Relaxed structures: ZrCl4

Shear strain was applied to ZrCl4 between [010] and [001]. The strain is the decrease of the right angle between them, in hundredths of a radian. Only the atoms relaxed in the strained cells.

ZrCl4 (P2/c), +0.75% shear strain between [010] and [001], relaxed in PBE+D3(BJ) (VASP):
{"group": "P-1", "cell": {"a": 6.208, "b": 6.325, "c": 7.407, "alpha": 89.86, "beta": 89.57, "gamma": 71.34}, "sites": [["Cl", "2i", 0.0049, 0.2295, 0.8912], ["Cl", "2i", 0.015, 0.2573, 0.3659], ["Cl", "2i", 0.4814, 0.7444, 0.3661], ["Cl", "2i", 0.4971, 0.7699, 0.8919], ["Zr", "2i", 0.2489, 0.9999, 0.1665]]}

ZrCl4 (P2/c), +1.5% shear strain between [010] and [001], relaxed in PBE+D3(BJ) (VASP):
{"group": "P-1", "cell": {"a": 6.208, "b": 6.325, "c": 7.407, "alpha": 89.73, "beta": 89.14, "gamma": 71.34}, "sites": [["Cl", "2i", 0.0058, 0.2292, 0.8909], ["Cl", "2i", 0.0134, 0.258, 0.3659], ["Cl", "2i", 0.4798, 0.7451, 0.3661], ["Cl", "2i", 0.498, 0.7697, 0.8922], ["Zr", "2i", 0.2479, 0.9996, 0.1665]]}

ZrCl4 (P2/c), +2.25% shear strain between [010] and [001], relaxed in PBE+D3(BJ) (VASP):
{"group": "P-1", "cell": {"a": 6.209, "b": 6.325, "c": 7.407, "alpha": 89.59, "beta": 88.71, "gamma": 71.33}, "sites": [["Cl", "2i", 0.0068, 0.2289, 0.8906], ["Cl", "2i", 0.0115, 0.2589, 0.3657], ["Cl", "2i", 0.478, 0.7459, 0.3661], ["Cl", "2i", 0.4989, 0.7693, 0.8925], ["Zr", "2i", 0.2468, 0.9995, 0.1665]]}
